Relaxed structures: CaGaAsO

Shear strain was applied to CaGaAsO between [0001] and [1-100]. The strain is the decrease of the right angle between them, in hundredths of a radian. Indices refer to the conventional cell of the ordered crystal (P63mc). Only the atoms relaxed in the strained cells.

CaGaAsO (P63mc), relaxed in r2SCAN+D4:
{"group": "P6_3mc", "cell": {"a": 3.885, "c": 11.407}, "sites": [["As", "2b", "1/3", "2/3", 0.698], ["Ca", "2b", "1/3", "2/3", 0.9966], ["Ga", "2a", 0, 0, 0.2788], ["O", "2a", 0, 0, 0.4423]]}

CaGaAsO (P63mc), relaxed in HISS:
{"group": "P6_3mc", "cell": {"a": 3.883, "c": 11.533}, "sites": [["As", "2b", "1/3", "2/3", 0.7003], ["Ca", "2b", "1/3", "2/3", 0.9962], ["Ga", "2a", 0, 0, 0.2792], ["O", "2a", 0, 0, 0.4401]]}

CaGaAsO (P63mc), +0.75% shear strain between [0001] and [1-100], relaxed in HSE06:
{"group": "Cm", "cell": {"a": 6.755, "b": 3.9, "c": 11.544, "beta": 90.43}, "sites": [["As", "2a", 0.1655, 0.5, 0.699], ["As", "2a", 0.3321, 0, 0.199], ["Ca", "2a", 0.1677, 0.5, 0.996], ["Ca", "2a", 0.3343, 0, 0.496], ["Ga", "2a", 0.4997, 0.5, 0.2795], ["Ga", "2a", 0.4997, 0.5, 0.7795], ["O", "2a", 0.0004, 0, 0.4413], ["O", "2a", 0.0005, 0, 0.9413]]}

CaGaAsO (P63mc), +0.75% shear strain between [0001] and [1-100], relaxed in PBEsol:
{"group": "Cm", "cell": {"a": 6.722, "b": 3.881, "c": 11.403, "beta": 90.43}, "sites": [["As", "2a", 0.1678, 0.5, 0.8027], ["As", "2a", 0.3344, 0, 0.3027], ["Ca", "2a", 0.1658, 0.5, 0.5044], ["Ca", "2a", 0.3324, 0, 0.0044], ["Ga", "2a", 0.0002, 0, 0.2208], ["Ga", "2a", 0.0002, 0, 0.7208], ["O", "2a", 0.4996, 0.5, 0.0562], ["O", "2a", 0.4996, 0.5, 0.5562]]}

CaGaAsO (P63mc), +0.75% shear strain between [0001] and [1-100], relaxed in r2SCAN:
{"group": "Cm", "cell": {"a": 6.749, "b": 3.897, "c": 11.475, "beta": 90.43}, "sites": [["As", "2a", 0.1656, 0.5, 0.6987], ["As", "2a", 0.3322, 0, 0.1987], ["Ca", "2a", 0.1676, 0.5, 0.9962], ["Ca", "2a", 0.3342, 0, 0.4962], ["Ga", "2a", 0.4997, 0.5, 0.279], ["Ga", "2a", 0.4998, 0.5, 0.779], ["O", "2a", 0.0004, 0, 0.4419], ["O", "2a", 0.0004, 0, 0.9419]]}

CaGaAsO (P63mc), +0.75% shear strain between [0001] and [1-100], relaxed in r2SCAN+D4:
{"group": "Cm", "cell": {"a": 6.734, "b": 3.888, "c": 11.413, "beta": 90.43}, "sites": [["As", "2a", 0.1657, 0.5, 0.6981], ["As", "2a", 0.3323, 0, 0.1981], ["Ca", "2a", 0.1676, 0.5, 0.9965], ["Ca", "2a", 0.3342, 0, 0.4965], ["Ga", "2a", 0.4998, 0.5, 0.2788], ["Ga", "2a", 0.4998, 0.5, 0.7788], ["O", "2a", 0.0003, 0, 0.4423], ["O", "2a", 0.0004, 0, 0.9423]]}

CaGaAsO (P63mc), +0.75% shear strain between [0001] and [1-100], relaxed in HISS:
{"group": "Cm", "cell": {"a": 6.729, "b": 3.885, "c": 11.527, "beta": 90.43}, "sites": [["As", "2a", 0.1655, 0.5, 0.7003], ["As", "2a", 0.3321, 0, 0.2003], ["Ca", "2a", 0.1677, 0.5, 0.9961], ["Ca", "2a", 0.3343, 0, 0.4961], ["Ga", "2a", 0.4997, 0.5, 0.2792], ["Ga", "2a", 0.4997, 0.5, 0.7792], ["O", "2a", 0.0004, 0, 0.4402], ["O", "2a", 0.0005, 0, 0.9402]]}

CaGaAsO (P63mc), +1.5% shear strain between [0001] and [1-100], relaxed in HSE06:
{"group": "Cm", "cell": {"a": 6.755, "b": 3.9, "c": 11.545, "beta": 90.86}, "sites": [["As", "2a", 0.1645, 0.5, 0.6991], ["As", "2a", 0.3309, 0, 0.1991], ["Ca", "2a", 0.1688, 0.5, 0.9959], ["Ca", "2a", 0.3352, 0, 0.4959], ["Ga", "2a", 0.4993, 0.5, 0.2795], ["Ga", "2a", 0.4995, 0.5, 0.7795], ["O", "2a", 0.0008, 0, 0.4413], ["O", "2a", 0.001, 0, 0.9413]]}

CaGaAsO (P63mc), +1.5% shear strain between [0001] and [1-100], relaxed in PBEsol:
{"group": "Cm", "cell": {"a": 6.722, "b": 3.881, "c": 11.404, "beta": 90.86}, "sites": [["As", "2a", 0.1646, 0.5, 0.6973], ["As", "2a", 0.331, 0, 0.1973], ["Ca", "2a", 0.1686, 0.5, 0.9955], ["Ca", "2a", 0.3351, 0, 0.4955], ["Ga", "2a", 0.4995, 0.5, 0.2792], ["Ga", "2a", 0.4997, 0.5, 0.7792], ["O", "2a", 0.0007, 0, 0.4438], ["O", "2a", 0.0009, 0, 0.9438]]}

CaGaAsO (P63mc), +1.5% shear strain between [0001] and [1-100], relaxed in r2SCAN:
{"group": "Cm", "cell": {"a": 6.75, "b": 3.897, "c": 11.475, "beta": 90.86}, "sites": [["As", "2a", 0.1646, 0.5, 0.6987], ["As", "2a", 0.3311, 0, 0.1987], ["Ca", "2a", 0.1686, 0.5, 0.9962], ["Ca", "2a", 0.3351, 0, 0.4962], ["Ga", "2a", 0.4994, 0.5, 0.279], ["Ga", "2a", 0.4996, 0.5, 0.779], ["O", "2a", 0.0007, 0, 0.4419], ["O", "2a", 0.0008, 0, 0.9419]]}

CaGaAsO (P63mc), +1.5% shear strain between [0001] and [1-100], relaxed in r2SCAN+D4:
{"group": "Cm", "cell": {"a": 6.734, "b": 3.888, "c": 11.414, "beta": 90.86}, "sites": [["As", "2a", 0.1647, 0.5, 0.6982], ["As", "2a", 0.3312, 0, 0.1982], ["Ca", "2a", 0.1685, 0.5, 0.9965], ["Ca", "2a", 0.335, 0, 0.4965], ["Ga", "2a", 0.4995, 0.5, 0.2788], ["Ga", "2a", 0.4997, 0.5, 0.7788], ["O", "2a", 0.0006, 0, 0.4423], ["O", "2a", 0.0008, 0, 0.9423]]}

CaGaAsO (P63mc), +1.5% shear strain between [0001] and [1-100], relaxed in HISS:
{"group": "Cm", "cell": {"a": 6.729, "b": 3.885, "c": 11.527, "beta": 90.86}, "sites": [["As", "2a", 0.1644, 0.5, 0.7003], ["As", "2a", 0.3309, 0, 0.2003], ["Ca", "2a", 0.1689, 0.5, 0.9961], ["Ca", "2a", 0.3353, 0, 0.4961], ["Ga", "2a", 0.4993, 0.5, 0.2792], ["Ga", "2a", 0.4995, 0.5, 0.7792], ["O", "2a", 0.0008, 0, 0.4402], ["O", "2a", 0.001, 0, 0.9402]]}

CaGaAsO (P63mc), +2.25% shear strain between [0001] and [1-100], relaxed in HSE06:
{"group": "Cm", "cell": {"a": 6.755, "b": 3.9, "c": 11.545, "beta": 91.29}, "sites": [["As", "2a", 0.1634, 0.5, 0.6991], ["As", "2a", 0.3296, 0, 0.1991], ["Ca", "2a", 0.17, 0.5, 0.9958], ["Ca", "2a", 0.3361, 0, 0.4958], ["Ga", "2a", 0.4989, 0.5, 0.2795], ["Ga", "2a", 0.4994, 0.5, 0.7795], ["O", "2a", 0.0011, 0, 0.4413], ["O", "2a", 0.0015, 0, 0.9413]]}

CaGaAsO (P63mc), +2.25% shear strain between [0001] and [1-100], relaxed in PBEsol:
{"group": "Cm", "cell": {"a": 6.722, "b": 3.881, "c": 11.404, "beta": 91.29}, "sites": [["As", "2a", 0.1637, 0.5, 0.6973], ["As", "2a", 0.3298, 0, 0.1973], ["Ca", "2a", 0.1697, 0.5, 0.9954], ["Ca", "2a", 0.3358, 0, 0.4954], ["Ga", "2a", 0.4991, 0.5, 0.2792], ["Ga", "2a", 0.4996, 0.5, 0.7792], ["O", "2a", 0.0009, 0, 0.4438], ["O", "2a", 0.0014, 0, 0.9438]]}

CaGaAsO (P63mc), +2.25% shear strain between [0001] and [1-100], relaxed in r2SCAN:
{"group": "Cm", "cell": {"a": 6.75, "b": 3.897, "c": 11.475, "beta": 91.29}, "sites": [["As", "2a", 0.1637, 0.5, 0.6988], ["As", "2a", 0.3299, 0, 0.1988], ["Ca", "2a", 0.1697, 0.5, 0.9961], ["Ca", "2a", 0.3359, 0, 0.4961], ["Ga", "2a", 0.4991, 0.5, 0.279], ["Ga", "2a", 0.4995, 0.5, 0.779], ["O", "2a", 0.0009, 0, 0.4419], ["O", "2a", 0.0013, 0, 0.9419]]}

CaGaAsO (P63mc), +2.25% shear strain between [0001] and [1-100], relaxed in r2SCAN+D4:
{"group": "Cm", "cell": {"a": 6.734, "b": 3.888, "c": 11.414, "beta": 91.29}, "sites": [["As", "2a", 0.1638, 0.5, 0.6982], ["As", "2a", 0.33, 0, 0.1982], ["Ca", "2a", 0.1696, 0.5, 0.9964], ["Ca", "2a", 0.3357, 0, 0.4964], ["Ga", "2a", 0.4992, 0.5, 0.2788], ["Ga", "2a", 0.4996, 0.5, 0.7788], ["O", "2a", 0.0008, 0, 0.4423], ["O", "2a", 0.0012, 0, 0.9423]]}

CaGaAsO (P63mc), +2.25% shear strain between [0001] and [1-100], relaxed in HISS:
{"group": "Cm", "cell": {"a": 6.729, "b": 3.885, "c": 11.528, "beta": 91.29}, "sites": [["As", "2a", 0.1634, 0.5, 0.7004], ["As", "2a", 0.3296, 0, 0.2004], ["Ca", "2a", 0.1701, 0.5, 0.996], ["Ca", "2a", 0.3362, 0, 0.496], ["Ga", "2a", 0.4988, 0.5, 0.2792], ["Ga", "2a", 0.4993, 0.5, 0.7792], ["O", "2a", 0.0012, 0, 0.4402], ["O", "2a", 0.0016, 0, 0.9402]]}
